Relaxed structures from a DFT study of C on Ga's site in Ga2O3 (C2/m)

They can include metastable forms and reference structures, such as a clean host or a free molecule. Learned potentials proposed many of the starting structures, and made any amorphous part.

A periodic cell (CGa31O48, charge +1), relaxed in r2SCAN:
80
Lattice="7.5168 1.5199 -5.6385 -6.1282 7.5993 -0.0024 4.7396 7.5993 5.6432" pbc="T T T"
O 3.443 6.084 -5.27
Ga 5.196 3.007 -4.633
Ga 5.359 6.044 -4.61
O 7.411 2.647 -4.112
O 1.278 7.992 -4.118
Ga 8.312 4.406 -3.921
Ga 2.173 6.224 -3.945
C 1.706 9.118 -3.586
O 5.022 4.493 -3.451
O 4.941 1.532 -3.44
O 4.983 7.539 -3.433
O 2.38 9.117 -2.504
O 2.547 3.025 -2.201
O 2.557 6.102 -2.174
O 8.667 7.585 -2.212
O 2.566 12.134 -2.151
Ga 5.41 4.551 -1.653
Ga -0.682 6.086 -1.657
Ga 5.42 7.58 -1.66
Ga -0.726 9.129 -1.657
Ga 5.419 10.641 -1.669
O 0.302 4.556 -1.387
O 6.41 6.061 -1.355
O 0.312 7.622 -1.406
O 6.395 9.112 -1.379
O 0.313 10.639 -1.404
O 6.408 12.159 -1.37
Ga 8.291 9.128 -1.092
Ga 2.213 1.452 -1.016
Ga 2.194 4.519 -1.041
Ga 8.313 6.1 -1.034
Ga 2.161 7.528 -0.956
Ga 2.156 10.726 -0.923
O 4.071 4.567 -0.355
O -1.975 6.003 -0.353
O 4.044 7.644 -0.385
O -2.001 9.163 -0.351
O 4.057 10.634 -0.377
O 10.188 9.123 -0.346
O 4.097 13.735 -0.336
O -4.002 7.584 0.26
O 8.111 7.62 0.334
O 2.006 9.126 0.282
O 8.105 10.65 0.335
O 2.035 2.997 0.363
O 2.013 6.055 0.378
O 2.041 12.21 0.404
Ga -2.275 7.573 1.048
Ga 3.923 9.141 1.044
Ga -2.192 10.625 1.039
Ga 3.814 15.251 1.013
Ga 3.899 6.074 1.074
Ga 3.958 12.214 1.059
O -0.252 4.396 1.394
O 5.798 6.098 1.377
O -0.316 7.549 1.353
O 5.81 9.18 1.367
O -0.277 10.651 1.356
O 5.867 12.3 1.382
Ga 6.775 7.639 1.648
Ga 0.652 9.088 1.637
Ga 0.643 5.996 1.662
Ga 6.793 10.715 1.677
Ga 0.676 12.189 1.702
O 3.554 4.545 2.206
O 3.565 7.622 2.211
O -2.562 9.116 2.204
O 3.579 10.68 2.189
O 3.666 13.763 2.191
O 1.155 9.125 3.408
O 1.204 15.197 3.373
O 1.173 12.182 3.463
Ga 4.055 7.6 4.002
Ga 4.043 10.636 3.972
Ga -2.091 12.162 3.973
O 5.019 9.125 4.324
O -1.11 13.671 4.325
Ga 0.796 10.652 4.583
Ga 0.835 13.734 4.634
O 2.712 10.574 5.297

A periodic cell (CGa31O48, charge -1), relaxed in r2SCAN:
80
Lattice="7.5168 1.5199 -5.6385 -6.1282 7.5993 -0.0024 4.7396 7.5993 5.6432" pbc="T T T"
O 3.429 6.095 -5.267
Ga 5.248 2.994 -4.604
Ga 5.349 6.037 -4.602
O 7.214 2.715 -4.033
Ga 8.28 4.301 -3.967
Ga 2.118 6.323 -3.963
O 1.085 7.936 -4.038
O 4.62 1.529 -3.499
O 4.99 7.554 -3.45
O 4.966 4.512 -3.437
C 1.147 9.13 -3.149
O 2.31 9.129 -2.398
O 2.525 3.062 -2.21
O 2.558 6.117 -2.191
O 8.7 7.574 -2.237
O 2.589 12.125 -2.19
Ga -0.496 9.139 -1.87
Ga 5.412 4.578 -1.657
Ga -0.691 6.068 -1.656
Ga 5.426 7.599 -1.682
Ga 5.428 10.636 -1.707
O 0.305 4.548 -1.378
O 6.426 6.089 -1.39
O 6.416 9.118 -1.381
O 6.409 12.149 -1.365
O 0.283 7.531 -1.207
O 0.298 10.745 -1.202
Ga 2.304 1.464 -1.059
Ga 8.336 6.08 -1.064
Ga 8.326 9.116 -1.1
Ga 2.196 4.547 -1.043
Ga 2.17 7.574 -1.006
Ga 2.183 10.677 -0.992
O -1.902 9.181 -0.461
O 4.072 4.596 -0.362
O -1.984 5.975 -0.352
O 4.066 7.647 -0.39
O 10.202 9.12 -0.373
O 4.081 10.623 -0.395
O 4.111 13.716 -0.345
O -3.964 7.608 0.216
O 8.136 7.587 0.282
O 2.041 9.12 0.342
O 8.127 10.683 0.299
O 2.061 2.995 0.355
O 2.041 6.06 0.384
O 2.075 12.197 0.392
Ga -2.245 7.586 0.989
Ga 3.945 9.138 1.044
Ga -2.152 10.609 0.967
Ga 3.864 15.259 1.044
Ga 3.918 6.076 1.068
Ga 3.969 12.212 1.055
O 5.832 6.099 1.34
O -0.248 4.369 1.385
O -0.321 7.532 1.427
O 5.847 9.195 1.352
O -0.275 10.647 1.438
O 5.871 12.318 1.386
Ga 0.652 5.967 1.641
Ga 6.824 7.65 1.61
Ga 0.66 9.075 1.626
Ga 6.838 10.743 1.655
Ga 0.705 12.184 1.677
O 3.598 4.539 2.189
O 3.631 7.618 2.223
O -2.53 9.118 2.164
O 3.614 10.673 2.194
O 3.609 13.736 2.206
O 1.176 9.117 3.399
O 1.165 15.165 3.351
O 1.172 12.174 3.454
Ga 4.099 7.602 4.025
Ga 4.063 10.624 3.982
Ga -2.087 12.149 3.959
O 5.058 9.128 4.33
O -1.104 13.651 4.335
Ga 0.806 10.645 4.581
Ga 0.835 13.727 4.637
O 2.719 10.584 5.292

A periodic cell (CGa31O48, charge +1), relaxed in r2SCAN:
80
Lattice="7.5168 1.5199 -5.6385 -6.1282 7.5993 -0.0024 4.7396 7.5993 5.6432" pbc="T T T"
O 3.422 6.067 -5.271
Ga 5.353 6.002 -4.805
Ga 5.3 3.029 -4.614
O 7.189 3.04 -4.27
O 1.057 7.578 -4.256
Ga 8.21 4.531 -3.987
Ga 2.051 6.055 -4.01
Ga 2.075 9.105 -4.037
O 4.929 1.522 -3.462
O 4.946 4.617 -3.51
O 5.274 7.988 -3.358
O 2.559 3.048 -2.205
O 2.57 6.108 -2.243
O 8.642 7.602 -2.238
O 2.538 9.121 -2.238
O 2.613 12.138 -2.23
Ga 5.399 4.562 -1.741
Ga -0.756 6.076 -1.674
Ga -0.748 9.126 -1.683
O 6.437 6.063 -1.459
O 0.3 4.569 -1.407
Ga 5.489 7.588 -1.412
Ga 5.471 10.621 -1.428
O 0.274 10.659 -1.419
O 6.399 12.156 -1.428
O 0.238 7.6 -1.323
O 6.47 9.109 -1.246
Ga 2.187 4.573 -1.098
Ga 8.35 6.062 -1.059
Ga 2.153 7.61 -1.101
Ga 2.162 10.633 -1.082
Ga 2.259 1.47 -0.981
Ga 8.39 9.109 -1.029
O 4.076 4.659 -0.421
O -2.048 5.914 -0.399
O 10.235 9.107 -0.369
O -2.032 9.29 -0.396
O 4.087 13.67 -0.384
O 4.031 7.619 -0.335
O 4.03 10.606 -0.331
O 1.986 6.11 0.34
O -4.202 7.592 0.276
O 8.16 7.583 0.338
O 1.971 9.093 0.347
O 8.155 10.644 0.339
O 2.006 12.158 0.325
O 2.048 3.048 0.382
Ga -2.16 10.728 0.836
Ga 3.913 15.189 1.042
Ga 3.887 6.098 1.061
Ga 3.872 9.109 1.099
Ga 3.882 12.157 1.053
O 5.818 6.123 1.303
O 5.806 12.125 1.324
O -0.323 4.529 1.359
O -0.495 7.59 1.448
O 5.806 9.116 1.372
O -0.33 10.685 1.36
Ga 0.694 6.01 1.638
Ga 0.67 9.193 1.637
Ga 6.847 7.618 1.691
Ga 6.832 10.624 1.68
Ga 0.688 12.211 1.659
C -1.721 7.588 1.978
O 3.56 4.519 2.15
O 3.53 7.59 2.231
O 3.505 10.637 2.203
O 3.545 13.669 2.185
O -2.242 8.713 2.273
O 1.083 9.087 3.398
O 1.122 12.161 3.427
O 1.247 15.195 3.425
Ga 4.078 10.629 3.946
Ga -2.108 12.169 3.932
Ga 4.091 7.602 3.997
O 5.079 9.127 4.223
O -1.082 13.656 4.212
Ga 0.805 10.642 4.556
Ga 0.847 13.72 4.652
O 2.698 10.563 5.209

A periodic cell (CGa31O48, charge -1), relaxed in r2SCAN:
80
Lattice="7.5168 1.5199 -5.6385 -6.1282 7.5993 -0.0024 4.7396 7.5993 5.6432" pbc="T T T"
O 3.435 6.057 -5.27
Ga 5.391 6.098 -4.748
Ga 5.34 3.068 -4.593
O 7.235 3.138 -4.261
O 1.095 7.606 -4.256
Ga 2.083 6.077 -3.998
Ga 2.083 9.169 -4.043
O 4.999 4.659 -3.481
O 5.01 1.544 -3.438
O 4.853 7.949 -3.329
O 4.853 10.27 -3.327
O 2.494 3.051 -2.224
O 2.585 6.096 -2.235
O 8.792 7.56 -2.16
O 2.487 9.12 -2.241
O 2.604 12.162 -2.216
Ga 5.448 4.581 -1.712
Ga -0.684 9.138 -1.651
Ga -0.704 6.075 -1.644
Ga 5.48 7.609 -1.539
Ga 5.47 10.602 -1.533
O 0.317 4.558 -1.376
O 6.46 6.098 -1.433
O 6.522 9.106 -1.42
O 0.314 10.677 -1.394
O 6.425 12.12 -1.4
O 0.275 7.599 -1.286
Ga 2.218 4.561 -1.061
Ga 2.209 7.602 -1.066
Ga 2.208 10.629 -1.065
Ga 2.221 1.471 -1.027
Ga 8.377 6.07 -1.042
Ga 8.436 9.108 -1.045
O -2.102 5.818 -0.525
O -2.09 9.356 -0.526
O 4.134 4.582 -0.406
O 4.102 7.604 -0.357
O 10.279 9.115 -0.327
O 4.096 10.633 -0.345
O 4.121 13.645 -0.343
O -4.224 7.589 0.227
O 2.095 6.034 0.311
O 2.08 9.141 0.313
O 2.048 3.054 0.391
O 8.19 7.587 0.368
O 8.188 10.632 0.378
O 2.031 12.14 0.352
Ga -2.133 10.601 0.884
Ga 3.93 6.03 1.036
O -1.216 7.59 1.075
Ga 3.903 9.106 1.066
Ga 3.919 12.164 1.061
Ga 3.945 15.202 1.064
O 5.85 6.002 1.309
O 5.84 9.083 1.296
O 5.836 12.146 1.343
O -0.273 4.761 1.421
O -0.282 10.409 1.387
Ga 6.824 7.541 1.648
Ga 0.649 12.006 1.629
Ga 0.689 3.182 1.659
Ga 0.758 6.385 1.677
Ga 0.733 8.786 1.667
Ga 6.822 10.614 1.654
C -2.19 7.588 1.833
O 3.644 4.444 2.156
O 3.619 7.557 2.198
O 3.584 10.639 2.2
O 3.603 13.684 2.209
O 1.079 12.113 3.395
O 1.186 15.177 3.392
O 1.231 9.126 3.473
Ga -2.1 12.117 3.949
Ga 4.078 7.575 3.983
Ga 4.07 10.636 3.967
O 5.046 9.112 4.209
O -1.106 13.625 4.223
Ga 0.838 10.63 4.574
Ga 0.818 13.687 4.597
O 2.739 10.608 5.27

A periodic cell (CGa31O48, atomic moments summing to 0.7 μB), relaxed in r2SCAN:
80
Lattice="7.5168 1.5199 -5.6385 -6.1282 7.5993 -0.0024 4.7396 7.5993 5.6432" pbc="T T T"
O 3.42 6.075 -5.255
Ga 5.347 6.066 -4.75
Ga 5.315 3.05 -4.599
O 7.205 3.05 -4.249
O 1.074 7.588 -4.25
Ga 8.213 4.554 -3.974
Ga 2.061 6.064 -3.987
Ga 2.098 9.115 -4.029
O 4.952 1.529 -3.459
O 4.956 4.63 -3.479
O 5.188 7.936 -3.406
O 2.533 3.053 -2.208
O 2.567 6.108 -2.216
O 8.696 7.592 -2.207
O 2.536 9.118 -2.225
O 2.608 12.146 -2.215
Ga 5.418 4.574 -1.71
Ga -0.74 6.079 -1.676
Ga -0.727 9.135 -1.681
Ga 5.465 7.612 -1.54
Ga 5.462 10.595 -1.544
O 0.301 4.57 -1.388
O 6.437 6.08 -1.407
O 0.293 10.664 -1.404
O 6.404 12.138 -1.39
O 0.246 7.604 -1.328
O 6.48 9.104 -1.248
Ga 2.19 4.566 -1.08
Ga 2.16 7.613 -1.063
Ga 2.182 10.635 -1.067
Ga 2.243 1.47 -1.005
Ga 8.349 6.068 -1.039
Ga 8.384 9.11 -1.021
O 4.079 4.632 -0.397
O -2.061 5.888 -0.447
O 10.24 9.114 -0.355
O -2.049 9.31 -0.445
O 4.096 13.661 -0.375
O 4.058 7.612 -0.344
O 4.058 10.606 -0.344
O -4.239 7.595 0.233
O 2.019 12.152 0.343
O 2.041 3.044 0.387
O 1.994 6.11 0.362
O 8.177 7.582 0.353
O 1.982 9.093 0.362
O 8.168 10.648 0.36
Ga -2.167 10.669 0.874
Ga 3.906 12.153 1.043
Ga 3.929 15.195 1.045
Ga 3.901 6.085 1.058
Ga 3.894 9.107 1.078
O 5.822 6.1 1.337
O -0.315 4.556 1.388
O 5.812 9.111 1.386
O -0.318 10.647 1.365
O 5.815 12.138 1.354
O -0.448 7.59 1.501
Ga 0.687 6.053 1.674
C -1.861 7.587 1.726
Ga 6.841 7.605 1.673
Ga 0.669 9.143 1.67
Ga 6.826 10.626 1.67
Ga 0.683 12.179 1.661
O 3.571 4.503 2.156
O 3.542 7.589 2.224
O -2.33 8.757 2.233
O 3.523 10.639 2.199
O 3.566 13.671 2.183
O 1.142 9.104 3.43
O 1.106 12.143 3.43
O 1.243 15.191 3.411
Ga -2.099 12.144 3.936
Ga 4.084 7.598 3.996
Ga 4.059 10.643 3.958
O 5.053 9.135 4.225
O -1.094 13.647 4.213
Ga 0.805 10.64 4.584
Ga 0.838 13.717 4.639
O 2.705 10.593 5.251

A periodic cell (CGa63O96, charge +1), relaxed in r2SCAN:
160
Lattice="0 -12.1589 0 10.8679 0 5.6456 -2.7772 -6.0795 11.2817" pbc="T T T"
O -0.23 -7.701 1.384
O -0.231 -4.476 1.38
O -0.091 -11.035 1.537
O -0.096 -1.139 1.536
Ga 0.692 -6.088 1.634
Ga 0.796 -9.242 1.697
Ga 0.792 -2.934 1.693
C 0.326 -12.167 2.06
O 3.563 -10.628 2.211
O 3.572 -7.61 2.199
O 3.573 -4.567 2.2
O 3.563 -1.551 2.211
O 0.999 -12.17 3.15
O 1.167 -6.085 3.411
O 1.162 -9.152 3.47
O 1.159 -3.02 3.466
Ga 4.05 -10.635 3.968
Ga 4.057 -7.601 3.969
Ga 4.057 -4.576 3.97
Ga 4.05 -1.542 3.969
O 5.022 -12.167 4.273
O 5.048 -9.12 4.278
O 5.067 -6.088 4.274
O 5.049 -3.056 4.279
Ga 6.919 -12.165 4.561
Ga 6.956 -9.123 4.589
Ga 0.823 -7.582 4.587
Ga 6.978 -6.086 4.617
Ga 0.824 -4.587 4.588
Ga 6.956 -3.05 4.592
Ga 0.777 -13.752 4.679
Ga 0.774 -10.571 4.691
O 2.671 -13.653 5.243
O 2.674 -10.671 5.247
O 8.821 -12.165 5.313
O 8.87 -9.185 5.312
O 2.708 -7.609 5.271
O 8.879 -6.088 5.306
O 2.708 -4.561 5.271
O 8.87 -2.99 5.313
O 0.627 -12.162 5.911
O 6.744 -10.649 5.989
O 0.64 -9.105 6.022
O 6.825 -7.619 6.013
O 0.656 -6.085 5.975
O 6.825 -4.55 6.016
O 0.642 -3.061 6.019
O 6.746 -1.52 5.991
Ga 2.542 -12.162 6.667
Ga 8.576 -10.679 6.66
Ga 2.541 -9.108 6.69
Ga 8.727 -7.625 6.687
Ga 2.548 -6.086 6.684
Ga 8.725 -4.544 6.692
Ga 2.54 -3.06 6.69
Ga 8.579 -1.489 6.662
O -1.67 -13.688 6.993
O 4.433 -12.162 7.009
O -1.67 -10.64 6.992
O 4.445 -9.118 7.002
O -1.696 -7.602 7.009
O 4.466 -6.083 6.999
O -1.694 -4.566 7.008
O 4.444 -3.048 7.001
Ga -0.698 -15.217 7.34
Ga 5.418 -13.682 7.313
Ga -0.69 -12.164 7.297
Ga 5.418 -10.643 7.313
Ga -0.702 -9.11 7.341
Ga 5.46 -7.603 7.296
Ga -0.688 -6.085 7.279
Ga 5.458 -4.561 7.296
O 2.168 -13.679 7.82
O 2.168 -10.648 7.821
O 8.419 -9.183 7.835
O 2.197 -7.6 7.839
O 8.396 -6.086 7.838
O 2.197 -4.571 7.838
O 8.426 -2.985 7.837
O 8.297 -12.163 7.852
O -0.174 -6.087 9.019
O -0.219 -15.224 9.1
O 5.941 -13.679 9.07
O -0.203 -12.166 9.063
O 5.941 -10.65 9.07
O -0.221 -9.106 9.101
O 5.957 -7.612 9.065
O 5.957 -4.557 9.065
Ga 2.644 -13.688 9.605
Ga 8.745 -12.164 9.638
Ga 2.645 -10.649 9.606
Ga 8.786 -9.129 9.637
Ga 2.674 -7.611 9.616
Ga 8.79 -6.088 9.632
Ga 2.673 -4.565 9.615
Ga 8.791 -3.045 9.64
O 3.669 -15.193 9.876
O 9.784 -13.667 9.889
O 3.648 -12.168 9.884
O 9.786 -10.662 9.886
O 3.67 -9.142 9.876
O 9.783 -7.612 9.914
O 3.678 -6.088 9.883
O 9.784 -4.563 9.915
Ga 5.566 -15.202 10.233
Ga -0.567 -13.695 10.238
Ga 5.55 -12.165 10.239
Ga -0.568 -10.639 10.237
Ga 5.566 -9.127 10.233
Ga 5.574 -6.085 10.224
Ga -0.543 -16.784 10.27
Ga -0.546 -7.549 10.27
O 1.373 -16.675 10.927
O 7.45 -15.199 10.928
O 1.32 -13.678 10.922
O 7.44 -12.165 10.938
O 1.32 -10.654 10.922
O 7.449 -9.132 10.928
O 1.374 -7.659 10.928
O 7.449 -6.085 10.933
O -0.65 -6.088 11.546
O -0.731 -15.23 11.643
O 5.398 -13.684 11.633
O -0.739 -12.167 11.619
O 5.397 -10.649 11.633
O -0.731 -9.107 11.642
O 5.391 -7.604 11.631
O 5.392 -4.568 11.631
Ga 1.179 -15.212 12.312
Ga 7.28 -13.69 12.331
Ga 1.156 -12.168 12.325
Ga 7.278 -10.641 12.331
Ga 1.181 -9.125 12.312
Ga 7.266 -7.597 12.339
Ga 1.083 -6.09 12.332
Ga 7.268 -4.572 12.339
O 3.08 -15.194 12.668
O 3.074 -12.167 12.668
O 3.081 -9.141 12.669
O 3.03 -6.09 12.663
Ga 4.043 -16.737 12.932
Ga 4.045 -7.6 12.934
Ga 4.079 -13.682 12.957
Ga 4.08 -10.653 12.959
O 6.922 -15.205 13.49
O 6.925 -12.166 13.481
O 6.92 -9.125 13.49
O 6.921 -6.085 13.516
O 4.527 -16.725 14.714
O 4.567 -13.684 14.734
O 4.568 -10.649 14.736
O 4.528 -7.608 14.716
Ga 7.407 -12.169 15.248
Ga 7.414 -15.215 15.257
Ga 7.412 -9.121 15.256
Ga 7.418 -6.087 15.294
O 8.395 -13.689 15.543
O 8.394 -10.647 15.54
O 8.384 -16.724 15.619
O 8.382 -7.611 15.62

A periodic cell (CGa31O48, charge +1), relaxed in r2SCAN:
80
Lattice="7.5168 1.5199 -5.6385 -6.1282 7.5993 -0.0024 4.7396 7.5993 5.6432" pbc="T T T"
O 3.45 6.079 -5.291
Ga 5.314 2.98 -4.61
Ga 5.346 6.04 -4.592
O 7.416 2.676 -4.178
O 1.278 7.951 -4.18
Ga 8.253 4.393 -3.973
Ga 2.119 6.239 -3.998
C 2.074 9.11 -3.925
O 5.068 4.487 -3.458
O 4.896 1.522 -3.422
O 5.022 7.531 -3.41
O 2.473 9.111 -2.571
O 2.539 3.094 -2.23
O 2.564 6.102 -2.229
O 8.674 7.575 -2.209
O 2.562 12.143 -2.205
Ga 5.43 4.541 -1.658
Ga 5.459 10.64 -1.654
Ga -0.737 6.115 -1.633
Ga 5.466 7.576 -1.638
Ga -0.742 9.111 -1.649
O 0.266 4.596 -1.371
O 0.292 7.617 -1.381
O 6.432 9.112 -1.359
O 0.29 10.611 -1.381
O 6.442 12.165 -1.377
O 6.428 6.048 -1.33
Ga 2.175 1.598 -1.073
Ga 2.184 4.594 -1.051
Ga 2.195 7.6 -1.107
Ga 8.333 9.114 -1.075
Ga 2.192 10.653 -1.078
Ga 8.334 6.08 -1.03
O 4.084 4.56 -0.365
O 4.072 7.629 -0.396
O 10.223 9.119 -0.355
O 4.079 10.626 -0.397
O -2.106 6.132 -0.333
O -2.114 9.06 -0.345
O 4.113 13.726 -0.335
O 2.034 9.118 0.237
O 2.033 3.024 0.34
O 2.031 6.08 0.345
O 8.166 10.648 0.327
O 8.153 7.61 0.372
O 2.057 12.175 0.358
O -4.355 7.579 0.778
Ga 3.913 6.089 1.042
Ga 3.935 9.133 1.018
Ga -2.204 10.639 1.04
Ga 3.936 12.201 1.047
Ga 3.915 15.256 1.04
Ga -2.279 7.581 1.141
O -0.285 10.627 1.329
O -0.259 4.431 1.357
O 5.828 6.1 1.403
O -0.312 7.55 1.355
O 5.842 9.17 1.39
O 5.854 12.285 1.35
Ga 0.679 6.006 1.65
Ga 0.692 9.078 1.601
Ga 6.825 10.725 1.629
Ga 0.694 12.16 1.643
Ga 6.823 7.634 1.693
O 3.574 4.561 2.197
O 3.594 7.624 2.201
O -2.528 9.141 2.22
O 3.591 10.662 2.173
O 3.643 13.754 2.203
O 1.178 9.104 3.384
O 1.202 12.147 3.417
O 1.071 15.207 3.523
Ga 4.069 7.605 3.983
Ga 4.04 10.664 3.951
Ga -2.094 12.148 3.964
O 5.016 9.147 4.328
O -1.109 13.663 4.333
Ga 0.835 10.614 4.566
Ga 0.787 13.621 4.59
O 2.728 10.6 5.287

A periodic cell (CGa31O48, charge +1), relaxed in HSE06:
80
Lattice="7.5168 1.5199 -5.6385 -6.1282 7.5993 -0.0024 4.7396 7.5993 5.6432" pbc="T T T"
O 3.442 6.084 -5.263
Ga 5.177 3.009 -4.638
Ga 5.366 6.041 -4.62
O 7.438 2.639 -4.102
O 1.304 7.996 -4.107
Ga 8.316 4.402 -3.921
Ga 2.18 6.224 -3.938
C 1.712 9.116 -3.572
O 5.044 4.492 -3.456
O 4.963 1.535 -3.44
O 5.003 7.538 -3.443
O 2.381 9.114 -2.497
O 2.528 3.027 -2.206
O 2.545 6.098 -2.167
O 8.642 7.59 -2.212
O 2.55 12.138 -2.149
Ga 5.417 4.55 -1.656
Ga -0.667 6.085 -1.658
Ga 5.41 7.582 -1.666
Ga -0.704 9.132 -1.656
Ga 5.413 10.644 -1.671
O 0.305 4.553 -1.384
O 6.399 6.067 -1.357
O 0.316 7.62 -1.398
O 6.38 9.112 -1.379
O 0.317 10.644 -1.394
O 6.393 12.161 -1.363
Ga 8.274 9.127 -1.096
Ga 2.217 1.452 -1.023
Ga 2.198 4.513 -1.039
Ga 8.301 6.105 -1.041
Ga 2.16 7.518 -0.943
Ga 2.156 10.735 -0.911
O 4.075 4.564 -0.363
O -1.968 5.992 -0.366
O 4.041 7.643 -0.388
O -1.992 9.173 -0.367
O 4.054 10.637 -0.379
O 10.179 9.123 -0.347
O 4.089 13.741 -0.339
O -3.975 7.582 0.237
O 8.103 7.62 0.337
O 2.006 9.127 0.291
O 8.095 10.651 0.344
O 2.04 2.994 0.371
O 2.016 6.054 0.39
O 2.039 12.213 0.411
Ga -2.27 7.571 1.043
Ga 3.921 9.139 1.046
Ga -2.184 10.62 1.033
Ga 3.794 15.254 1.014
Ga 3.901 6.069 1.081
Ga 3.961 12.224 1.064
O -0.311 7.55 1.347
O -0.242 4.394 1.389
O 5.8 6.094 1.366
O 5.807 9.179 1.358
O -0.272 10.649 1.356
O 5.87 12.306 1.381
Ga 6.761 7.637 1.643
Ga 0.648 9.087 1.64
Ga 0.635 5.997 1.66
Ga 6.773 10.715 1.676
Ga 0.67 12.186 1.701
O 3.576 4.541 2.209
O 3.585 7.62 2.215
O -2.541 9.114 2.199
O 3.603 10.683 2.19
O 3.684 13.768 2.191
O 1.127 9.123 3.414
O 1.187 15.197 3.363
O 1.145 12.177 3.463
Ga 4.053 7.602 4.011
Ga 4.049 10.637 3.977
Ga -2.092 12.168 3.98
O 5.015 9.123 4.322
O -1.117 13.675 4.324
Ga 0.78 10.655 4.586
Ga 0.834 13.732 4.625
O 2.705 10.571 5.288

A periodic cell (CGa31O48, net moment 1 μB), relaxed in HSE06:
80
Lattice="7.5168 1.5199 -5.6385 -6.1282 7.5993 -0.0024 4.7396 7.5993 5.6432" pbc="T T T"
O 3.441 6.089 -5.264
Ga 5.187 3.009 -4.634
Ga 5.36 6.044 -4.614
O 7.436 2.635 -4.116
O 1.302 7.998 -4.12
Ga 8.309 4.408 -3.922
Ga 2.176 6.217 -3.938
C 1.717 9.116 -3.584
O 5.035 4.496 -3.454
O 4.959 1.533 -3.438
O 4.999 7.543 -3.442
O 2.372 9.114 -2.505
O 2.528 3.024 -2.201
O 2.542 6.1 -2.166
O 8.645 7.589 -2.212
O 2.547 12.134 -2.15
Ga 5.411 4.552 -1.655
Ga -0.678 6.083 -1.658
Ga 5.411 7.584 -1.666
Ga -0.711 9.131 -1.654
Ga 5.414 10.643 -1.67
O 0.302 4.554 -1.384
O 6.401 6.067 -1.358
O 0.312 7.618 -1.399
O 6.385 9.114 -1.38
O 0.313 10.644 -1.396
O 6.4 12.161 -1.368
Ga 8.281 9.128 -1.093
Ga 2.215 1.45 -1.019
Ga 2.196 4.513 -1.038
Ga 8.305 6.105 -1.04
Ga 2.158 7.519 -0.943
Ga 2.155 10.732 -0.914
O 4.073 4.565 -0.357
O -1.973 6 -0.362
O 4.042 7.64 -0.387
O -1.994 9.169 -0.361
O 4.054 10.635 -0.379
O 10.181 9.125 -0.348
O 4.091 13.737 -0.34
O -3.979 7.584 0.241
O 8.108 7.621 0.338
O 2.005 9.125 0.286
O 8.101 10.65 0.342
O 2.037 2.993 0.371
O 2.016 6.05 0.386
O 2.04 12.21 0.406
Ga -2.272 7.574 1.039
Ga 3.922 9.137 1.045
Ga -2.186 10.621 1.04
Ga 3.805 15.252 1.016
Ga 3.905 6.069 1.079
Ga 3.961 12.219 1.064
O -0.247 4.401 1.392
O 5.805 6.093 1.372
O -0.311 7.553 1.351
O 5.811 9.175 1.363
O -0.273 10.649 1.359
O 5.87 12.297 1.384
Ga 6.769 7.635 1.644
Ga 0.653 9.089 1.641
Ga 0.639 6.002 1.662
Ga 6.784 10.709 1.678
Ga 0.675 12.185 1.702
O 3.575 4.542 2.209
O 3.582 7.619 2.213
O -2.544 9.114 2.2
O 3.597 10.679 2.188
O 3.677 13.764 2.191
O 1.134 9.125 3.414
O 1.186 15.198 3.365
O 1.15 12.183 3.464
Ga 4.051 7.603 4.007
Ga 4.043 10.636 3.974
Ga -2.092 12.167 3.98
O 5.017 9.125 4.319
O -1.113 13.676 4.319
Ga 0.789 10.656 4.584
Ga 0.834 13.738 4.629
O 2.706 10.576 5.29

A periodic cell (CGa31O48, charge -1), relaxed in HSE06:
80
Lattice="7.5168 1.5199 -5.6385 -6.1282 7.5993 -0.0024 4.7396 7.5993 5.6432" pbc="T T T"
O 3.421 6.101 -5.256
Ga 5.255 2.995 -4.602
Ga 5.35 6.037 -4.607
O 7.221 2.714 -4.035
Ga 8.276 4.302 -3.96
Ga 2.112 6.325 -3.954
O 1.091 7.939 -4.038
O 4.641 1.533 -3.503
O 5.007 7.551 -3.452
O 4.982 4.515 -3.439
C 1.149 9.132 -3.15
O 2.296 9.129 -2.393
O 2.509 3.065 -2.211
O 2.546 6.116 -2.186
O 8.679 7.572 -2.236
O 2.577 12.129 -2.187
Ga -0.488 9.139 -1.875
Ga 5.417 4.578 -1.657
Ga -0.687 6.069 -1.657
Ga 5.426 7.602 -1.684
Ga 5.431 10.638 -1.702
O 0.3 4.548 -1.379
O 6.417 6.092 -1.389
O 6.409 9.119 -1.382
O 6.4 12.152 -1.364
O 0.279 7.531 -1.209
O 0.293 10.745 -1.207
Ga 2.306 1.466 -1.063
Ga 8.328 6.079 -1.061
Ga 8.32 9.117 -1.102
Ga 2.192 4.545 -1.042
Ga 2.163 7.572 -1.002
Ga 2.173 10.681 -0.991
O -1.9 9.181 -0.464
O 4.072 4.592 -0.369
O -1.985 5.971 -0.361
O 4.062 7.647 -0.398
O 10.197 9.123 -0.379
O 4.074 10.62 -0.403
O 4.108 13.719 -0.349
O -3.942 7.608 0.205
O 8.138 7.59 0.29
O 2.041 9.121 0.348
O 8.126 10.684 0.311
O 2.059 2.991 0.365
O 2.043 6.058 0.393
O 2.076 12.197 0.401
Ga -2.237 7.582 0.993
Ga 3.949 9.136 1.044
Ga -2.149 10.606 0.965
Ga 3.871 15.265 1.047
Ga 3.922 6.07 1.069
Ga 3.973 12.216 1.056
O 5.838 6.095 1.338
O 5.852 9.19 1.347
O -0.243 4.369 1.384
O -0.31 7.531 1.421
O -0.268 10.642 1.431
O 5.875 12.32 1.385
Ga 0.651 5.966 1.64
Ga 6.821 7.646 1.61
Ga 0.66 9.074 1.632
Ga 6.827 10.742 1.656
Ga 0.703 12.179 1.679
O 3.615 4.536 2.19
O 3.646 7.615 2.22
O -2.508 9.116 2.165
O 3.632 10.672 2.191
O 3.624 13.738 2.203
O 1.158 9.119 3.406
O 1.151 15.166 3.35
O 1.152 12.168 3.457
Ga 4.097 7.604 4.025
Ga 4.069 10.624 3.981
Ga -2.085 12.154 3.962
O 5.052 9.126 4.325
O -1.112 13.657 4.331
Ga 0.796 10.647 4.589
Ga 0.829 13.725 4.634
O 2.718 10.583 5.284
